Computed properties of InGa5P2As4 (Pm)

The starting structure is that of GaAs (F-43m), with 1/6 of the Ga replaced by In and 1/3 of the As replaced by P in one ordered arrangement.

PBEsol: plane-wave DFT (VASP), gave the structure
PBE0: hybrid DFT (VASP), at the PBEsol geometry
PET-OMAD-S: machine-learned potential, relaxed for itself

Computing times, on virtual CPUs of a shared server
Method | k-points | One run
PBEsol (VASP) | 5×8×3 | 3.7 min on 4 CPUs
rSCAN (VASP) | 5×8×3 | 4.4 min on 8 CPUs
PBE0 (VASP) | 3×4×2 | 8.3 min on 16 CPUs
PET-OMAD-S | n/a | under 1 s on 1 CPU
One run is the wall time to compute the 12-atom cell from scratch, at fixed geometry with those k-points, plus any analysis of its bands, orbitals and charges, which differs between methods.

The formation energy's elemental references include orthorhombic P.

data_InGa5P2As4
_symmetry_space_group_name_H-M 'Pm'
_symmetry_Int_Tables_number 6
_cell_length_a 6.938
_cell_length_b 4.003
_cell_length_c 9.793
_cell_angle_alpha 90
_cell_angle_beta 90.17
_cell_angle_gamma 90
loop_
_atom_site_label
_atom_site_fract_x
_atom_site_fract_y
_atom_site_fract_z
P1 0.5025 0.5 0.751
P2 0.8163 0.5 0.0938
Ga1 0.659 0 0.67
Ga2 0.3362 0 0.331
Ga3 0.5067 0.5 0.9953
Ga4 0.1772 0.5 0.6643
Ga5 0.828 0.5 0.3351
As1 0.0007 0 0.7393
As2 0.6638 0 0.4208
As3 0.3488 0 0.0825
As4 0.1676 0.5 0.4123
In1 0.9933 0 0.0046

Property | Method and value
Band gap (eV) | PBEsol gives 0.53, PBE0 gives 2.11
Formation energy (eV/atom) | PBEsol gives −0.302, PET-OMAD-S gives −0.302
Volume per atom (Å³) | PBEsol gives 22.66, PET-OMAD-S gives 22.68
Bulk modulus (GPa) | PET-OMAD-S gives 66
Harmonic-mean electron mass (m_e) | PBEsol gives 0.040
Harmonic-mean hole mass (m_e) | PBEsol gives 0.10

In PBEsol the gap is direct; the valence edge is mainly As p and P p; the conduction edge is mainly Ga s and As s.

At 0 K, PET-OMAD-S finds no imaginary vibration in a supercell of 48 atoms.